Relaxed structures: Ti4O

One point defect at a time was put into Ti4O: O vacancy (site 1 of 3); Ti vacancy (site 2 of 6). The perfect cell has 30 atoms. Its lattice was held, and the atoms relaxed.

Ti4O (Pmmm), relaxed in r2SCAN:
{"group": "Pmmm", "cell": {"a": 4.455, "b": 5.782, "c": 8.222}, "sites": [["O", "1b", 0.5, 0, 0], ["O", "1c", 0, 0, 0.5], ["O", "1f", 0.5, 0.5, 0], ["Ti", "1a", 0, 0, 0], ["Ti", "1d", 0.5, 0, 0.5], ["Ti", "1e", 0, 0.5, 0], ["Ti", "1h", 0.5, 0.5, 0.5], ["Ti", "4u", 0, 0.2521, 0.3267], ["Ti", "4v", 0.5, 0.2508, 0.1751]]}

Ti4O (Pmmm), relaxed in PBEsol:
{"group": "Pmmm", "cell": {"a": 4.389, "b": 5.744, "c": 8.18}, "sites": [["O", "1b", 0.5, 0, 0], ["O", "1c", 0, 0, 0.5], ["O", "1f", 0.5, 0.5, 0], ["Ti", "1a", 0, 0, 0], ["Ti", "1d", 0.5, 0, 0.5], ["Ti", "1e", 0, 0.5, 0], ["Ti", "1h", 0.5, 0.5, 0.5], ["Ti", "4u", 0, 0.2523, 0.3263], ["Ti", "4v", 0.5, 0.2508, 0.1751]]}

A neutral O vacancy (site 1 of 3) in Ti4O (Pmmm), 30-atom cell, relaxed in r2SCAN:
{"group": "Fmmm", "cell": {"a": 8.909, "b": 11.564, "c": 16.445}, "sites": [["O", "4a", 0, 0, 0], ["O", "8d", 0.25, 0, 0.25], ["O", "8h", 0, 0.2484, 0.5], ["Ti", "8c", 0, 0.25, 0.25], ["Ti", "8e", 0.25, 0.25, 0], ["Ti", "8g", 0.244, 0, 0], ["Ti", "8i", 0, 0, 0.2499], ["Ti", "16m", 0, 0.123, 0.4126], ["Ti", "16m", 0, 0.1268, 0.0878], ["Ti", "32p", 0.249, 0.1253, 0.3375]]}

A neutral O vacancy (site 1 of 3) in Ti4O (Pmmm), 30-atom cell, relaxed in PBEsol:
{"group": "Fmmm", "cell": {"a": 8.778, "b": 11.489, "c": 16.36}, "sites": [["O", "4a", 0, 0, 0], ["O", "8d", 0.25, 0, 0.25], ["O", "8h", 0, 0.2478, 0.5], ["Ti", "8c", 0, 0.25, 0.25], ["Ti", "8e", 0.25, 0.25, 0], ["Ti", "8g", 0.2446, 0, 0], ["Ti", "8i", 0, 0, 0.2498], ["Ti", "16m", 0, 0.1228, 0.4122], ["Ti", "16m", 0, 0.127, 0.0877], ["Ti", "32p", 0.2489, 0.1254, 0.3378]]}

A neutral Ti vacancy (site 2 of 6) in Ti4O (Pmmm), 30-atom cell, relaxed in r2SCAN:
{"group": "Fmmm", "cell": {"a": 8.909, "b": 11.564, "c": 16.445}, "sites": [["O", "8c", 0, 0.25, 0.25], ["O", "8g", 0.2353, 0, 0], ["O", "8i", 0, 0, 0.2479], ["Ti", "4a", 0, 0, 0], ["Ti", "8d", 0.25, 0, 0.25], ["Ti", "8f", 0.25, 0.25, 0.25], ["Ti", "8h", 0, 0.2498, 0], ["Ti", "16m", 0, 0.1251, 0.3346], ["Ti", "16m", 0, 0.126, 0.1623], ["Ti", "32p", 0.2484, 0.1255, 0.4153]]}

A neutral Ti vacancy (site 2 of 6) in Ti4O (Pmmm), 30-atom cell, relaxed in PBEsol:
{"group": "Fmmm", "cell": {"a": 8.778, "b": 11.489, "c": 16.36}, "sites": [["O", "8c", 0, 0.25, 0.25], ["O", "8g", 0.2369, 0, 0], ["O", "8i", 0, 0, 0.2477], ["Ti", "4a", 0, 0, 0], ["Ti", "8d", 0.25, 0, 0.25], ["Ti", "8f", 0.25, 0.25, 0.25], ["Ti", "8h", 0, 0.2485, 0], ["Ti", "16m", 0, 0.125, 0.3346], ["Ti", "16m", 0, 0.126, 0.162], ["Ti", "32p", 0.2481, 0.1257, 0.4153]]}
